Relaxed structures: Ga3NAs2

Hydrostatic pressure was applied to Ga3NAs2. The atoms and the lattice relaxed at each pressure.

Ga3NAs2 (P3m1), relaxed in MS-PBEl (VASP):
{"group": "P3m1", "cell": {"a": 3.791, "c": 9.264}, "sites": [["As", "1a", 0, 0, 0.234], ["As", "1c", "2/3", "1/3", 0.597], ["Ga", "1a", 0, 0, 0.9687], ["Ga", "1b", "1/3", "2/3", 0.7035], ["Ga", "1c", "2/3", "1/3", 0.3331], ["N", "1b", "1/3", "2/3", 0.9137]]}

Ga3NAs2 (P3m1), at 1.5 GPa, relaxed in PBEsol (our DFT code):
{"group": "P3m1", "cell": {"a": 3.719, "c": 9.214}, "sites": [["As", "1a", 0, 0, 0.2316], ["As", "1c", "2/3", "1/3", 0.5963], ["Ga", "1a", 0, 0, 0.9672], ["Ga", "1b", "1/3", "2/3", 0.7046], ["Ga", "1c", "2/3", "1/3", 0.3357], ["N", "1b", "1/3", "2/3", 0.9147]]}

Ga3NAs2 (P3m1), at 1.5 GPa, relaxed in LDA (VASP):
{"group": "P3m1", "cell": {"a": 3.688, "c": 9.146}, "sites": [["As", "1a", 0, 0, 0.2315], ["As", "1c", "2/3", "1/3", 0.5962], ["Ga", "1a", 0, 0, 0.9674], ["Ga", "1b", "1/3", "2/3", 0.7046], ["Ga", "1c", "2/3", "1/3", 0.3357], ["N", "1b", "1/3", "2/3", 0.9147]]}

Ga3NAs2 (P3m1), at 1.5 GPa, relaxed in r2SCAN (our DFT code):
{"group": "P3m1", "cell": {"a": 3.734, "c": 9.188}, "sites": [["As", "1a", 0, 0, 0.2328], ["As", "1c", "2/3", "1/3", 0.5968], ["Ga", "1a", 0, 0, 0.9686], ["Ga", "1b", "1/3", "2/3", 0.7028], ["Ga", "1c", "2/3", "1/3", 0.3351], ["N", "1b", "1/3", "2/3", 0.9138]]}

Ga3NAs2 (P3m1), at 1.5 GPa, relaxed in MS-PBEl (VASP):
{"group": "P3m1", "cell": {"a": 3.766, "c": 9.217}, "sites": [["As", "1a", 0, 0, 0.2337], ["As", "1c", "2/3", "1/3", 0.5967], ["Ga", "1a", 0, 0, 0.9688], ["Ga", "1b", "1/3", "2/3", 0.7034], ["Ga", "1c", "2/3", "1/3", 0.333], ["N", "1b", "1/3", "2/3", 0.9144]]}

Ga3NAs2 (P3m1), at 3 GPa, relaxed in PBEsol (our DFT code):
{"group": "P3m1", "cell": {"a": 3.696, "c": 9.176}, "sites": [["As", "1a", 0, 0, 0.2311], ["As", "1c", "2/3", "1/3", 0.596], ["Ga", "1a", 0, 0, 0.967], ["Ga", "1b", "1/3", "2/3", 0.7048], ["Ga", "1c", "2/3", "1/3", 0.3358], ["N", "1b", "1/3", "2/3", 0.9153]]}

Ga3NAs2 (P3m1), at 3 GPa, relaxed in LDA (VASP):
{"group": "P3m1", "cell": {"a": 3.668, "c": 9.11}, "sites": [["As", "1a", 0, 0, 0.231], ["As", "1c", "2/3", "1/3", 0.596], ["Ga", "1a", 0, 0, 0.9672], ["Ga", "1b", "1/3", "2/3", 0.7048], ["Ga", "1c", "2/3", "1/3", 0.3358], ["N", "1b", "1/3", "2/3", 0.9152]]}

Ga3NAs2 (P3m1), at 3 GPa, relaxed in r2SCAN (our DFT code):
{"group": "P3m1", "cell": {"a": 3.712, "c": 9.15}, "sites": [["As", "1a", 0, 0, 0.2323], ["As", "1c", "2/3", "1/3", 0.5966], ["Ga", "1a", 0, 0, 0.9685], ["Ga", "1b", "1/3", "2/3", 0.703], ["Ga", "1c", "2/3", "1/3", 0.3352], ["N", "1b", "1/3", "2/3", 0.9144]]}

Ga3NAs2 (P3m1), at 3 GPa, relaxed in MS-PBEl (VASP):
{"group": "P3m1", "cell": {"a": 3.741, "c": 9.174}, "sites": [["As", "1a", 0, 0, 0.2331], ["As", "1c", "2/3", "1/3", 0.5965], ["Ga", "1a", 0, 0, 0.9685], ["Ga", "1b", "1/3", "2/3", 0.7036], ["Ga", "1c", "2/3", "1/3", 0.3333], ["N", "1b", "1/3", "2/3", 0.9151]]}

Ga3NAs2 (P3m1), at 6 GPa, relaxed in PBEsol (our DFT code):
{"group": "P3m1", "cell": {"a": 3.656, "c": 9.107}, "sites": [["As", "1a", 0, 0, 0.2301], ["As", "1c", "2/3", "1/3", 0.5955], ["Ga", "1a", 0, 0, 0.9667], ["Ga", "1b", "1/3", "2/3", 0.7052], ["Ga", "1c", "2/3", "1/3", 0.3361], ["N", "1b", "1/3", "2/3", 0.9163]]}

Ga3NAs2 (P3m1), at 6 GPa, relaxed in LDA (VASP):
{"group": "P3m1", "cell": {"a": 3.63, "c": 9.047}, "sites": [["As", "1a", 0, 0, 0.23], ["As", "1c", "2/3", "1/3", 0.5955], ["Ga", "1a", 0, 0, 0.9669], ["Ga", "1b", "1/3", "2/3", 0.7052], ["Ga", "1c", "2/3", "1/3", 0.3361], ["N", "1b", "1/3", "2/3", 0.9162]]}

Ga3NAs2 (P3m1), at 6 GPa, relaxed in r2SCAN (our DFT code):
{"group": "P3m1", "cell": {"a": 3.674, "c": 9.081}, "sites": [["As", "1a", 0, 0, 0.2315], ["As", "1c", "2/3", "1/3", 0.5961], ["Ga", "1a", 0, 0, 0.9682], ["Ga", "1b", "1/3", "2/3", 0.7034], ["Ga", "1c", "2/3", "1/3", 0.3354], ["N", "1b", "1/3", "2/3", 0.9154]]}

Ga3NAs2 (P3m1), at 6 GPa, relaxed in MS-PBEl (VASP):
{"group": "P3m1", "cell": {"a": 3.694, "c": 9.109}, "sites": [["As", "1a", 0, 0, 0.2316], ["As", "1c", "2/3", "1/3", 0.5963], ["Ga", "1a", 0, 0, 0.9666], ["Ga", "1b", "1/3", "2/3", 0.7044], ["Ga", "1c", "2/3", "1/3", 0.3355], ["N", "1b", "1/3", "2/3", 0.9156]]}
